Orthorhombic CsNaTa2O6 from first principles

This crystal was derived from KNaTa2O6 (Amm2; itself made from KNbO3 by substitution) by replacing K by Cs.

VASP relaxed the cell in PBEsol, with PBE PAW potentials (O, Na_pv, Cs_sv, Ta_pv), a 520 eV cutoff, Gaussian smearing of 0.02 eV. That geometry also served for the hybrid HSE06@PBE (GPAW). A copy was also relaxed with the machine-learned potential SevenNet-0.

Computing times, on virtual CPUs of a shared Intel Xeon server
Method | k-points | One run
PBEsol (VASP) | 3×6×6 | not given
r2SCAN+rVV10 (VASP) | 3×6×6 | not given
HSE06@PBE (GPAW) | 2×3×3 | 2 min on 2 CPUs
SevenNet-0 | n/a | under 1 s on 1 CPU
One run is the wall time to compute the 10-atom cell from scratch, at fixed geometry with those k-points, plus any analysis of its bands, orbitals and charges, which differs between methods.

A machine-learned potential finds that this structure, once disturbed, distorts and gains at least 51 meV per atom. A static permittivity above about 25 can be sensitive to the pseudopotential for Ta. Programs then differ by 10 to 40%, and two that agree can share an error.

Property | Method and value
Band gap (eV) | PBEsol gives 2.25, HSE06@PBE gives 4.08
Formation energy (eV/atom) | PBEsol gives −2.616, SevenNet-0 gives −2.547
Volume per atom (Å³) | PBEsol gives 13.10, SevenNet-0 gives 13.63
Mean static permittivity | PBEsol gives 256.2
Harmonic-mean electron mass (m_e) | PBEsol gives 0.461
Long-wavelength refractive index | PBEsol gives 2.34

In PBEsol the gap is indirect; the valence edge is mainly O p; the conduction edge is mainly Ta d.

At 0 K, PBEsol finds it unstable against strain.

data_CsNaTa2O6
_symmetry_space_group_name_H-M 'Amm2'
_symmetry_Int_Tables_number 38
_cell_length_a 8.004
_cell_length_b 5.715
_cell_length_c 5.726
_cell_angle_alpha 90
_cell_angle_beta 90
_cell_angle_gamma 90
loop_
_atom_site_label
_atom_site_fract_x
_atom_site_fract_y
_atom_site_fract_z
O1 0.2342 0.2514 0.2804
O2 0 0 0.0392
O3 0.5 0 0.0258
Na1 0 0 0.4929
Cs1 0.5 0 0.5198
Ta1 0.2427 0 0.0083

Ta has 6 O at 1.93 to 2.12 Å.